Relaxed structures: C11H12FIN4O3

In C11H12FIN4O3, every I atom was replaced by Cl, Br or At. Each began in the structure of C11H12FIN4O3, and the atoms and the lattice relaxed within its symmetry.

C11H12FIN4O3 (P1), relaxed in HSE06+D3 (VASP):
32
Lattice="1.7063 0.1402 5.2936 6.8903 0.0349 -0.043 0.9674 8.9009 1.1191" pbc="T T T"
H 0.669 0.206 0.2
H 4.511 0.502 0.658
C 3.503 8.114 1.044
I 5.325 3.26 1.55
H 1.583 7.36 1.606
H 0.837 1.93 2.034
H 3.77 8.209 2.105
N 1.66 2.017 2.605
H 2.177 1.181 2.832
C 6.446 4.451 2.802
H 6.675 0.165 3.089
C 1.817 3.126 3.342
C 7.776 4.219 3.285
C 6.02 5.623 3.345
H 5.072 6.121 3.252
F 5.921 8.491 3.313
H 4.294 1.185 3.992
N 2.902 3.217 4.123
C 8.097 5.306 4.102
N 7.026 6.154 4.137
C 4.978 0.46 4.432
C 6.701 8.597 4.477
C 3.127 4.35 4.779
N 2.354 5.432 4.816
H 3.02 7.146 4.825
O 3.223 8.104 4.927
C 6.864 7.216 5.081
O 5.882 1.191 5.231
H 4.049 4.398 5.349
H 7.756 7.21 5.716
O 5.689 7.003 5.84
C 3.696 8.278 6.243

C11H12FIN4O3 (P1), relaxed in rVV10 (our DFT code):
32
Lattice="1.714 0.2045 5.2113 6.8351 0.0111 -0.0137 0.9348 8.8956 1.2213" pbc="T T T"
H 0.612 0.202 0.23
H 4.509 0.546 0.645
C 3.441 8.119 1.194
I 5.225 3.255 1.573
H 1.505 7.329 1.731
H 0.814 1.954 1.996
H 3.708 8.236 2.26
N 1.651 2.026 2.569
H 2.135 1.162 2.82
C 6.382 4.462 2.837
H 6.645 0.221 2.99
C 1.813 3.139 3.329
C 7.722 4.224 3.303
H 5.001 6.148 3.302
F 5.837 8.49 3.328
C 5.954 5.645 3.387
H 4.248 1.249 3.909
N 2.906 3.207 4.13
C 8.061 5.319 4.128
N 6.982 6.181 4.177
C 4.943 0.527 4.354
C 6.644 8.639 4.51
C 3.15 4.35 4.79
N 2.385 5.458 4.819
H 3.005 7.173 4.846
O 3.173 8.153 4.95
O 5.874 1.3 5.127
C 6.831 7.256 5.131
H 4.076 4.389 5.368
H 7.738 7.258 5.758
O 5.651 7.036 5.931
C 3.631 8.329 6.298

C11H12FIN4O3 (P1), relaxed in r2SCAN+D3(BJ) (our DFT code):
32
Lattice="1.7001 0.188 5.244 6.8326 0.0049 -0.0309 0.9232 8.8781 1.2027" pbc="T T T"
H 0.644 0.19 0.204
H 4.483 0.511 0.612
C 3.435 8.079 1.127
I 5.245 3.239 1.589
H 1.511 7.311 1.677
H 0.83 1.956 2.05
H 3.713 8.181 2.184
N 1.657 2.039 2.618
C 6.375 4.438 2.845
H 2.16 1.195 2.856
H 6.628 0.187 3.006
C 7.707 4.209 3.319
H 4.994 6.111 3.301
F 5.82 8.456 3.34
C 1.806 3.146 3.367
C 5.942 5.614 3.387
H 4.242 1.201 3.911
C 8.03 5.299 4.141
N 2.887 3.227 4.163
N 6.956 6.15 4.177
C 4.935 0.489 4.358
C 6.616 8.593 4.495
C 3.112 4.361 4.822
N 2.341 5.452 4.853
H 2.973 7.157 4.854
O 3.161 8.121 4.951
O 5.843 1.246 5.137
C 6.79 7.219 5.118
H 4.029 4.409 5.4
H 7.68 7.223 5.758
O 5.607 7.004 5.874
C 3.621 8.288 6.278

C11H12FAtN4O3 (P1), relaxed in LDA (CP2K):
32
Lattice="1.6879 0.2013 5.2846 6.6968 0.0368 -0.0041 0.9526 8.5734 1.2298" pbc="T T T"
H 0.535 0.18 0.257
H 4.388 0.371 0.8
C 3.38 7.808 1.216
At 5.186 3.05 1.469
H 1.463 6.981 1.689
H 0.847 1.823 2.087
H 3.608 7.895 2.298
N 1.688 1.873 2.671
C 6.329 4.334 2.824
H 6.366 0.366 2.985
H 2.094 0.974 3
C 7.649 4.115 3.304
H 4.911 5.984 3.289
C 1.869 3.01 3.359
C 5.873 5.492 3.381
F 5.507 8.275 3.534
N 2.953 3.117 4.149
C 7.957 5.201 4.129
H 4.169 1.385 4.217
N 6.872 6.029 4.183
C 4.841 0.558 4.526
C 6.43 8.421 4.593
C 3.189 4.257 4.785
N 2.403 5.337 4.805
H 2.926 6.873 4.897
O 3.139 7.873 5.025
C 6.708 7.055 5.157
O 5.914 1.108 5.275
H 4.123 4.33 5.353
H 7.656 7.101 5.727
O 5.6 6.773 5.998
C 3.564 8.004 6.358
